Relaxed structures: MgRh2Si

One point defect at a time was put into MgRh2Si: Mg vacancy; Si-on-Mg antisite; Rh vacancy. The perfect cell has 32 atoms. Its lattice was held, and the atoms relaxed.

MgRh2Si (Fm-3m), relaxed in OFR2 (VASP):
{"group": "Fm-3m", "cell": {"a": 5.937}, "sites": [["Mg", "4a", 0, 0, 0], ["Rh", "8c", 0.25, 0.25, 0.25], ["Si", "4b", 0, 0, 0.5]]}

A neutral Mg vacancy in MgRh2Si (Fm-3m), 32-atom cell, relaxed in r2SCAN (our DFT code):
{"group": "Fm-3m", "cell": {"a": 11.903}, "sites": [["Mg", "4b", 0, 0, 0.5], ["Mg", "24d", 0, 0.25, 0.25], ["Rh", "32f", 0.1225, 0.1225, 0.1225], ["Rh", "32f", 0.1251, 0.1251, 0.3749], ["Si", "8c", 0.25, 0.25, 0.25], ["Si", "24e", 0, 0, 0.2456]]}

A neutral Mg vacancy in MgRh2Si (Fm-3m), 32-atom cell, relaxed in PBEsol (our DFT code):
{"group": "Fm-3m", "cell": {"a": 11.879}, "sites": [["Mg", "4b", 0, 0, 0.5], ["Mg", "24d", 0, 0.25, 0.25], ["Rh", "32f", 0.1222, 0.1222, 0.1222], ["Rh", "32f", 0.1251, 0.1251, 0.3749], ["Si", "8c", 0.25, 0.25, 0.25], ["Si", "24e", 0, 0, 0.2456]]}

A neutral Mg vacancy in MgRh2Si (Fm-3m), 32-atom cell, relaxed in OFR2 (VASP):
{"group": "Fm-3m", "cell": {"a": 11.874}, "sites": [["Mg", "4b", 0, 0, 0.5], ["Mg", "24d", 0, 0.25, 0.25], ["Rh", "32f", 0.1224, 0.1224, 0.1224], ["Rh", "32f", 0.1251, 0.1251, 0.3749], ["Si", "8c", 0.25, 0.25, 0.25], ["Si", "24e", 0, 0, 0.2457]]}

A neutral Si-on-Mg antisite in MgRh2Si (Fm-3m), 32-atom cell, relaxed in r2SCAN (our DFT code):
{"group": "Fm-3m", "cell": {"a": 11.903}, "sites": [["Mg", "4b", 0, 0, 0.5], ["Mg", "24d", 0, 0.25, 0.25], ["Rh", "32f", 0.1201, 0.1201, 0.1201], ["Rh", "32f", 0.1262, 0.1262, 0.3738], ["Si", "4a", 0, 0, 0], ["Si", "8c", 0.25, 0.25, 0.25], ["Si", "24e", 0, 0, 0.2543]]}

A neutral Si-on-Mg antisite in MgRh2Si (Fm-3m), 32-atom cell, relaxed in PBEsol (our DFT code):
{"group": "Fm-3m", "cell": {"a": 11.879}, "sites": [["Mg", "4b", 0, 0, 0.5], ["Mg", "24d", 0, 0.25, 0.25], ["Rh", "32f", 0.1201, 0.1201, 0.1201], ["Rh", "32f", 0.1262, 0.1262, 0.3738], ["Si", "4a", 0, 0, 0], ["Si", "8c", 0.25, 0.25, 0.25], ["Si", "24e", 0, 0, 0.2543]]}

A neutral Si-on-Mg antisite in MgRh2Si (Fm-3m), 32-atom cell, relaxed in OFR2 (VASP):
{"group": "Fm-3m", "cell": {"a": 11.874}, "sites": [["Mg", "4b", 0, 0, 0.5], ["Mg", "24d", 0, 0.25, 0.25], ["Rh", "32f", 0.1201, 0.1201, 0.1201], ["Rh", "32f", 0.1262, 0.1262, 0.3738], ["Si", "4a", 0, 0, 0], ["Si", "8c", 0.25, 0.25, 0.25], ["Si", "24e", 0, 0, 0.2546]]}

A neutral Rh vacancy in MgRh2Si (Fm-3m), 32-atom cell, relaxed in r2SCAN (our DFT code):
{"group": "F-43m", "cell": {"a": 11.903}, "sites": [["Mg", "16e", 0.1129, 0.1129, 0.1129], ["Mg", "16e", 0.1253, 0.1253, 0.6253], ["Rh", "4b", 0, 0, 0.5], ["Rh", "4c", 0.25, 0.25, 0.25], ["Rh", "4d", 0.25, 0.25, 0.75], ["Rh", "24f", 0, 0, 0.2542], ["Rh", "24g", 0.0026, 0.25, 0.25], ["Si", "16e", 0.1253, 0.1253, 0.3747], ["Si", "16e", 0.1264, 0.1264, 0.8736]]}

A neutral Rh vacancy in MgRh2Si (Fm-3m), 32-atom cell, relaxed in PBEsol (our DFT code):
{"group": "F-43m", "cell": {"a": 11.879}, "sites": [["Mg", "16e", 0.1123, 0.1123, 0.1123], ["Mg", "16e", 0.1254, 0.1254, 0.6254], ["Rh", "4b", 0, 0, 0.5], ["Rh", "4c", 0.25, 0.25, 0.25], ["Rh", "4d", 0.25, 0.25, 0.75], ["Rh", "24f", 0, 0, 0.2546], ["Rh", "24g", 0.0028, 0.25, 0.25], ["Si", "16e", 0.1254, 0.1254, 0.3746], ["Si", "16e", 0.1266, 0.1266, 0.8734]]}

A neutral Rh vacancy in MgRh2Si (Fm-3m), 32-atom cell, relaxed in OFR2 (VASP):
{"group": "F-43m", "cell": {"a": 11.874}, "sites": [["Mg", "16e", 0.1127, 0.1127, 0.1127], ["Mg", "16e", 0.1254, 0.1254, 0.6254], ["Rh", "4b", 0, 0, 0.5], ["Rh", "4c", 0.25, 0.25, 0.25], ["Rh", "4d", 0.25, 0.25, 0.75], ["Rh", "24f", 0, 0, 0.2544], ["Rh", "24g", 0.0028, 0.25, 0.25], ["Si", "16e", 0.1253, 0.1253, 0.3747], ["Si", "16e", 0.1261, 0.1261, 0.8739]]}
